Relaxed structures: Y3Pt2Ag3

In Y3Pt2Ag3, a fraction x of the Pt atoms was replaced by Ni. Every composition used one cell of 16 atoms with 4 of these sites, and the atoms and the lattice relaxed.

Y3Pt2Ag3 (P-62m), relaxed in r2SCAN (VASP):
{"group": "P-62m", "cell": {"a": 7.412, "c": 3.672}, "sites": [["Ag", "3g", 0, 0.776, 0.5], ["Pt", "2d", "1/3", "2/3", 0.5], ["Y", "3f", 0, 0.4116, 0]]}

Y6NiPt3Ag6 (P-6), relaxed in PBEsol (VASP):
{"group": "P-6", "cell": {"a": 7.262, "c": 7.267}, "sites": [["Ag", "3j", 0.2341, 0.0084, 0], ["Ag", "3k", 0.0015, 0.2259, 0.5], ["Ni", "1e", "2/3", "1/3", 0], ["Pt", "1c", "1/3", "2/3", 0], ["Pt", "1d", "1/3", "2/3", 0.5], ["Pt", "1f", "2/3", "1/3", 0.5], ["Y", "6l", 0.4101, 0.4071, 0.2475]]}

Y3NiPtAg3 (P-62c), relaxed in PBEsol (VASP):
{"group": "P-62c", "cell": {"a": 7.209, "c": 7.254}, "sites": [["Ag", "6h", 0.0101, 0.2349, 0.75], ["Ni", "2d", "1/3", "2/3", 0.75], ["Pt", "2c", "1/3", "2/3", 0.25], ["Y", "6g", 0, 0.5915, 0]]}

Y6Ni3PtAg6 (P-6), relaxed in PBEsol (VASP):
{"group": "P-6", "cell": {"a": 7.158, "c": 7.208}, "sites": [["Ag", "3j", 0.4318, 0.1005, 0], ["Ag", "3k", 0.4417, 0.0998, 0.5], ["Ni", "1a", 0, 0, 0], ["Ni", "1c", "1/3", "2/3", 0], ["Ni", "1d", "1/3", "2/3", 0.5], ["Pt", "1b", 0, 0, 0.5], ["Y", "6l", 0.0784, 0.7414, 0.2471]]}

Y3Ni2Ag3 (P-62m), relaxed in r2SCAN (VASP):
{"group": "P-62m", "cell": {"a": 7.198, "c": 3.617}, "sites": [["Ag", "3g", 0, 0.2329, 0.5], ["Ni", "2d", "1/3", "2/3", 0.5], ["Y", "3f", 0, 0.5877, 0]]}

Y3Ni2Ag3 (P-62m), relaxed in PBEsol (VASP):
{"group": "P-62m", "cell": {"a": 7.098, "c": 3.591}, "sites": [["Ag", "3g", 0, 0.2336, 0.5], ["Ni", "2d", "1/3", "2/3", 0.5], ["Y", "3f", 0, 0.5899, 0]]}
